Relaxed structures: Ba3SrO2I4

In Ba3SrO2I4, every I atom was replaced by Cl or Br. Each began in the structure of Ba3SrO2I4, and the atoms and the lattice relaxed within its symmetry.

Ba3SrO2Br4 (Cm), held on the lattice of Ba3SrO2I4, relaxed in PBE (VASP):
{"group": "Cm", "cell": {"a": 15.583, "b": 6.816, "c": 7.788, "beta": 117.65}, "sites": [["Ba", "2a", 0.0848, 0.5, 0.3829], ["Ba", "2a", 0.1049, 0, 0.7436], ["Ba", "2a", 0.3854, 0.5, 0.2603], ["Br", "2a", 0.1342, 0.5, 0.983], ["Br", "2a", 0.1782, 0, 0.3743], ["Br", "2a", 0.3386, 0.5, 0.6509], ["Br", "2a", 0.3608, 0, 0.9935], ["O", "4b", 0.4962, 0.2452, 0.4995], ["Sr", "2a", 0.4209, 0, 0.6123]]}
